Relaxed structures: NbV4Si3

Biaxial strain was applied to NbV4Si3 in the (001) plane. Positive strain is tensile. Indices refer to the conventional cell of the ordered crystal (I4/mcm). The atoms and the rest of the lattice relaxed, so that the only stress is the imposed one.

NbV4Si3 (I4/mcm), +1.2% biaxial strain in the (001) plane, relaxed in r2SCAN (VASP):
{"group": "I4/mcm", "cell": {"a": 9.611, "c": 4.785}, "sites": [["Nb", "4b", 0, 0.5, 0.25], ["Si", "4a", 0, 0, 0.25], ["Si", "8h", 0.1744, 0.3256, 0], ["V", "16k", 0.07, 0.2205, 0.5]]}

NbV4Si3 (I4/mcm), +1.2% biaxial strain in the (001) plane, relaxed in PBEsol (VASP):
{"group": "I4/mcm", "cell": {"a": 9.561, "c": 4.765}, "sites": [["Nb", "4b", 0, 0.5, 0.25], ["Si", "4a", 0, 0, 0.25], ["Si", "8h", 0.1746, 0.3254, 0], ["V", "16k", 0.0702, 0.221, 0.5]]}

NbV4Si3 (I4/mcm), +2.4% biaxial strain in the (001) plane, relaxed in r2SCAN (VASP):
{"group": "I4/mcm", "cell": {"a": 9.725, "c": 4.75}, "sites": [["Nb", "4b", 0, 0.5, 0.25], ["Si", "4a", 0, 0, 0.25], ["Si", "8h", 0.1747, 0.3253, 0], ["V", "16k", 0.0697, 0.2199, 0.5]]}

NbV4Si3 (I4/mcm), +2.4% biaxial strain in the (001) plane, relaxed in PBEsol (VASP):
{"group": "I4/mcm", "cell": {"a": 9.674, "c": 4.731}, "sites": [["Nb", "4b", 0, 0.5, 0.25], ["Si", "4a", 0, 0, 0.25], ["Si", "8h", 0.1748, 0.3252, 0], ["V", "16k", 0.0699, 0.2205, 0.5]]}

NbV4Si3 (I4/mcm), +3.6% biaxial strain in the (001) plane, relaxed in r2SCAN (VASP):
{"group": "I4/mcm", "cell": {"a": 9.839, "c": 4.717}, "sites": [["Nb", "4b", 0, 0.5, 0.25], ["Si", "4a", 0, 0, 0.25], ["Si", "8h", 0.1749, 0.3251, 0], ["V", "16k", 0.0693, 0.2193, 0.5]]}

NbV4Si3 (I4/mcm), +3.6% biaxial strain in the (001) plane, relaxed in PBEsol (VASP):
{"group": "I4/mcm", "cell": {"a": 9.788, "c": 4.698}, "sites": [["Nb", "4b", 0, 0.5, 0.25], ["Si", "4a", 0, 0, 0.25], ["Si", "8h", 0.1751, 0.3249, 0], ["V", "16k", 0.0695, 0.2198, 0.5]]}

NbV4Si3 (I4/mcm), +3.6% biaxial strain in the (001) plane, other dimensions held, relaxed in r2SCAN (VASP):
{"group": "I4/mcm", "cell": {"a": 9.839, "c": 4.82}, "sites": [["Nb", "4b", 0, 0.5, 0.25], ["Si", "4a", 0, 0, 0.25], ["Si", "8h", 0.174, 0.326, 0], ["V", "16k", 0.0695, 0.2197, 0.5]]}

NbV4Si3 (I4/mcm), +3.6% biaxial strain in the (001) plane, other dimensions held, relaxed in PBEsol (VASP):
{"group": "I4/mcm", "cell": {"a": 9.788, "c": 4.8}, "sites": [["Nb", "4b", 0, 0.5, 0.25], ["Si", "4a", 0, 0, 0.25], ["Si", "8h", 0.1742, 0.3258, 0], ["V", "16k", 0.0698, 0.2202, 0.5]]}
